Relaxed structures: NiSi

Hydrostatic pressure was applied to NiSi. The atoms and the lattice relaxed at each pressure.

NiSi (Pnma), at 2 GPa, relaxed in PBEsol (VASP):
{"group": "Pnma", "cell": {"a": 5.114, "b": 3.319, "c": 5.51}, "sites": [["Ni", "4c", 0.0096, 0.25, 0.8136], ["Si", "4c", 0.1786, 0.25, 0.4147]]}

NiSi (Pnma), at 4 GPa, relaxed in PBEsol (VASP):
{"group": "Pnma", "cell": {"a": 5.096, "b": 3.313, "c": 5.484}, "sites": [["Ni", "4c", 0.01, 0.25, 0.8141], ["Si", "4c", 0.178, 0.25, 0.4142]]}

NiSi (Pnma), at 8 GPa, relaxed in PBEsol (VASP):
{"group": "Pnma", "cell": {"a": 5.051, "b": 3.312, "c": 5.426}, "sites": [["Ni", "4c", 0.011, 0.25, 0.8151], ["Si", "4c", 0.1769, 0.25, 0.4123]]}
